Relaxed structures: AuGaS2

The amount of Br in AuGaS2 was varied, by putting it in place of one S atom in cells of 28, 16 and 8 atoms. In each cell the atoms and the lattice relaxed.

Br substituting for S in AuGaS2 (R-3m), 7.14% Br, relaxed in r2SCAN:
{"group": "R3", "cell": {"a": 9.582, "c": 21.679}, "sites": [["Au", "3a", 0, 0, 0.989], ["Au", "9b", 0.0524, 0.2475, 0.6675], ["Au", "9b", 0.1483, 0.7186, 0.0005], ["Br", "3a", 0, 0, 0.1001], ["Ga", "3a", 0, 0, 0.4987], ["Ga", "9b", 0.0509, 0.2555, 0.1757], ["Ga", "9b", 0.1399, 0.7106, 0.4958], ["S", "3a", 0, 0, 0.8863], ["S", "9b", 0.0469, 0.2425, 0.7728], ["S", "9b", 0.0585, 0.2393, 0.5622], ["S", "9b", 0.1443, 0.7145, 0.8941], ["S", "9b", 0.1449, 0.7174, 0.1068]]}

Br substituting for S in AuGaS2 (R-3m), 7.14% Br, relaxed in PBEsol:
{"group": "R3", "cell": {"a": 9.508, "c": 21.568}, "sites": [["Au", "3a", 0, 0, 0.989], ["Au", "9b", 0.0561, 0.2626, 0.6674], ["Au", "9b", 0.1559, 0.7242, 0.0006], ["Br", "3a", 0, 0, 0.1002], ["Ga", "3a", 0, 0, 0.4997], ["Ga", "9b", 0.0494, 0.2543, 0.1756], ["Ga", "9b", 0.1397, 0.7113, 0.4954], ["S", "3a", 0, 0, 0.8859], ["S", "9b", 0.0479, 0.2445, 0.7723], ["S", "9b", 0.06, 0.2415, 0.5626], ["S", "9b", 0.144, 0.7141, 0.8944], ["S", "9b", 0.1467, 0.7195, 0.1068]]}

Br substituting for S in AuGaS2 (R-3m), 12.5% Br, relaxed in r2SCAN:
16
Lattice="7.2618 0 0 -3.6309 6.3187 -0.0227 -3.6309 -2.132 7.1941" pbc="T T T"
Au 2.022 3.115 0.006
Au 5.217 3.115 0.006
Au -0.012 6.283 0.026
Br -0.012 -0.153 2.05
S 3.619 -0.094 2.347
S -1.864 3.088 2.305
S 1.841 3.088 2.305
Ga 3.619 2.02 3.607
Ga -0.012 2.051 3.613
Ga -1.724 5.103 3.723
Ga 1.701 5.103 3.723
S -1.777 0.961 4.891
S 1.754 0.961 4.891
S -3.642 4.135 4.924
S -0.012 4.074 4.992
Au -3.642 -0.85 6.948

Br substituting for S in AuGaS2 (R-3m), 12.5% Br, relaxed in PBEsol:
16
Lattice="7.2084 0 0 -3.6042 6.2768 -0.0063 -3.6042 -2.0994 7.141" pbc="T T T"
Au 3.593 0.066 0.05
Au 2.087 3.031 0.023
Au 5.099 3.031 0.023
Br -0.011 -0.135 2.004
S 3.593 -0.069 2.329
S -1.86 3.068 2.301
S 1.837 3.068 2.301
Ga -0.011 2.036 3.577
Ga 3.593 2.012 3.626
Ga -1.715 5.082 3.699
Ga 1.692 5.082 3.699
S -1.756 0.95 4.873
S 1.733 0.95 4.873
S -3.616 4.132 4.906
S -0.011 4.057 4.977
Au -3.616 -0.788 6.877

Br substituting for S in AuGaS2 (R-3m), 25% Br, relaxed in r2SCAN:
8
Lattice="1.8412 -3.1891 0 3.6824 0 0 -1.8412 -1.063 15.0066" pbc="T T T"
Br 1.841 -3.189 2.184
Ga 1.841 -1.063 4.156
S 3.682 -2.126 5.318
Au 0 -2.126 7.612
S 0 -2.126 9.9
Ga 1.841 -3.189 11.178
S 1.841 -1.063 12.456
Au 1.841 -1.063 14.726

Br substituting for S in AuGaS2 (R-3m), 25% Br, relaxed in PBEsol:
8
Lattice="1.8251 -3.1612 0 3.6503 0 0 -1.8251 -1.0537 14.8962" pbc="T T T"
Br 1.825 -3.161 2.18
Ga 1.825 -1.054 4.104
S 3.65 -2.107 5.274
Au 0 -2.107 7.55
S 0 -2.107 9.823
Ga 1.825 -3.161 11.097
S 1.825 -1.054 12.374
Au 1.825 -1.054 14.631
